Relaxed structures: RuFe4

Shear strain was applied to RuFe4 between [001] and [100]. The strain is the decrease of the right angle between them, in hundredths of a radian. Indices refer to the conventional cell of the ordered crystal (Fmmm). On the cubic axes of the simpler crystal in which Fe and Ru aren't told apart, [001] is of the type <110> and [100] is of the type <100>. Only the atoms relaxed in the strained cells.

RuFe4 (Fmmm), +1.8% shear strain between [001] and [100], spin-polarized, relaxed in PBEsol (VASP):
{"group": "C2/m", "cell": {"a": 2.817, "b": 4.138, "c": 10.114, "beta": 96.97}, "sites": [["Fe", "4i", 0.1044, 0.5, 0.2094], ["Fe", "4i", 0.2013, 0, 0.4023], ["Ru", "2a", 0, 0, 0]]}

RuFe4 (Fmmm), +3.6% shear strain between [001] and [100], spin-polarized, relaxed in PBEsol (VASP):
{"group": "C2/m", "cell": {"a": 2.817, "b": 4.138, "c": 10.09, "beta": 95.96}, "sites": [["Fe", "4i", 0.1042, 0.5, 0.2094], ["Fe", "4i", 0.2015, 0, 0.4023], ["Ru", "2a", 0, 0, 0]]}

RuFe4 (Fmmm), +5.4% shear strain between [001] and [100], spin-polarized, relaxed in PBEsol (VASP):
{"group": "C2/m", "cell": {"a": 2.818, "b": 4.138, "c": 10.067, "beta": 94.94}, "sites": [["Fe", "4i", 0.1039, 0.5, 0.2094], ["Fe", "4i", 0.2016, 0, 0.4023], ["Ru", "2a", 0, 0, 0]]}
